Relaxed structures: ZrPd14Bi

One point defect at a time was put into ZrPd14Bi: Pd vacancy (site 3 of 5); Pd vacancy (site 4 of 5); N interstitial. The perfect cell has 32 atoms. Its lattice was held, and the atoms relaxed.

A neutral Pd vacancy (site 3 of 5) in ZrPd14Bi (P4/mmm), 32-atom cell, relaxed in r2SCAN:
{"group": "Fmmm", "cell": {"a": 11.323, "b": 11.323, "c": 15.727}, "sites": [["Bi", "8c", 0, 0.25, 0.25], ["Pd", "4b", 0, 0, 0.5], ["Pd", "8e", 0.25, 0.25, 0], ["Pd", "8f", 0.25, 0.25, 0.25], ["Pd", "8g", 0.2485, 0, 0], ["Pd", "8h", 0, 0.2494, 0.5], ["Pd", "8i", 0, 0, 0.2483], ["Pd", "32p", 0.1256, 0.1221, 0.1215], ["Pd", "32p", 0.1272, 0.1227, 0.3763], ["Zr", "8d", 0.25, 0, 0.25]]}

A neutral Pd vacancy (site 3 of 5) in ZrPd14Bi (P4/mmm), 32-atom cell, relaxed in PBEsol:
{"group": "Fmmm", "cell": {"a": 11.212, "b": 11.212, "c": 15.652}, "sites": [["Bi", "8c", 0, 0.25, 0.25], ["Pd", "4b", 0, 0, 0.5], ["Pd", "8e", 0.25, 0.25, 0], ["Pd", "8f", 0.25, 0.25, 0.25], ["Pd", "8g", 0.2483, 0, 0], ["Pd", "8h", 0, 0.2498, 0.5], ["Pd", "8i", 0, 0, 0.2484], ["Pd", "32p", 0.1254, 0.1223, 0.1211], ["Pd", "32p", 0.127, 0.123, 0.377], ["Zr", "8d", 0.25, 0, 0.25]]}

A neutral Pd vacancy (site 4 of 5) in ZrPd14Bi (P4/mmm), 32-atom cell, relaxed in r2SCAN:
{"group": "Fmmm", "cell": {"a": 11.323, "b": 11.323, "c": 15.727}, "sites": [["Bi", "8h", 0, 0.2408, 0], ["Pd", "4b", 0, 0, 0.5], ["Pd", "8c", 0, 0.25, 0.25], ["Pd", "8d", 0.25, 0, 0.25], ["Pd", "8e", 0.25, 0.25, 0], ["Pd", "8f", 0.25, 0.25, 0.25], ["Pd", "8i", 0, 0, 0.2503], ["Pd", "32p", 0.1257, 0.1214, 0.1252], ["Pd", "32p", 0.127, 0.1236, 0.3745], ["Zr", "8g", 0.2463, 0, 0]]}

A neutral Pd vacancy (site 4 of 5) in ZrPd14Bi (P4/mmm), 32-atom cell, relaxed in PBEsol:
{"group": "Fmmm", "cell": {"a": 11.212, "b": 11.212, "c": 15.652}, "sites": [["Bi", "8h", 0, 0.2395, 0], ["Pd", "4b", 0, 0, 0.5], ["Pd", "8c", 0, 0.25, 0.25], ["Pd", "8d", 0.25, 0, 0.25], ["Pd", "8e", 0.25, 0.25, 0], ["Pd", "8f", 0.25, 0.25, 0.25], ["Pd", "8i", 0, 0, 0.2506], ["Pd", "32p", 0.1258, 0.1218, 0.1262], ["Pd", "32p", 0.1267, 0.1238, 0.3742], ["Zr", "8g", 0.2458, 0, 0]]}

A neutral N interstitial in ZrPd14Bi (P4/mmm), 32-atom cell, relaxed in r2SCAN:
33
Lattice="-5.6617 5.6617 0 -5.6617 -5.6617 0 0 -5.6617 7.8634" pbc="T T T"
N -5.662 1.418 1.07
Pd -9.914 -1.4 1.948
Pd -1.41 -1.4 1.948
Pd -7.022 -4.272 1.989
Pd -4.301 -4.272 1.989
Pd -7.058 -1.397 1.976
Pd -4.266 -1.397 1.976
Pd -7.221 1.415 2.155
Pd -4.103 1.415 2.155
Pd -8.445 -5.694 3.942
Pd -5.662 -5.673 3.918
Pd -2.878 -5.694 3.942
Pd -8.425 -2.828 3.939
Pd -5.662 -2.827 3.94
Pd -2.899 -2.828 3.939
Pd -5.662 -0.027 3.928
Pd -5.662 2.841 3.907
Pd -7.082 -7.101 5.816
Pd -4.241 -7.101 5.816
Pd -9.931 -4.265 5.823
Pd -1.393 -4.265 5.823
Pd -7.06 -1.349 5.848
Pd -4.264 -1.349 5.848
Pd -7.067 -4.269 5.859
Pd -4.256 -4.269 5.859
Zr -5.662 -5.847 7.685
Pd -5.662 -2.719 7.702
Bi -8.449 -8.457 7.817
Pd -5.662 -8.548 7.841
Bi -2.875 -8.457 7.817
Pd -8.498 -5.611 7.85
Pd -2.826 -5.611 7.85
Zr -5.662 -11.303 7.856

A neutral N interstitial in ZrPd14Bi (P4/mmm), 32-atom cell, relaxed in PBEsol:
33
Lattice="-5.606 5.606 0 -5.606 -5.606 0 0 -5.606 7.8258" pbc="T T T"
N -5.606 1.431 1.067
Pd -9.815 -1.391 1.946
Pd -1.397 -1.391 1.946
Pd -6.955 -4.229 1.986
Pd -4.258 -4.229 1.986
Pd -6.992 -1.388 1.975
Pd -4.221 -1.388 1.975
Pd -7.154 1.396 2.142
Pd -4.059 1.396 2.142
Pd -8.363 -5.637 3.923
Pd -5.606 -5.62 3.899
Pd -2.85 -5.637 3.923
Pd -8.349 -2.8 3.921
Pd -5.606 -2.801 3.92
Pd -2.863 -2.8 3.921
Pd -5.606 -0.024 3.907
Pd -5.606 2.809 3.89
Pd -7.009 -7.029 5.788
Pd -4.203 -7.029 5.788
Pd -9.831 -4.222 5.79
Pd -6.999 -4.225 5.824
Pd -4.213 -4.225 5.824
Pd -1.381 -4.222 5.79
Pd -6.995 -1.34 5.809
Pd -4.218 -1.34 5.809
Zr -5.606 -5.781 7.66
Pd -5.606 -2.682 7.658
Zr -5.606 -11.188 7.816
Pd -5.606 -8.461 7.805
Bi -8.37 -8.379 7.783
Bi -2.842 -8.379 7.783
Pd -8.416 -5.563 7.81
Pd -2.796 -5.563 7.81
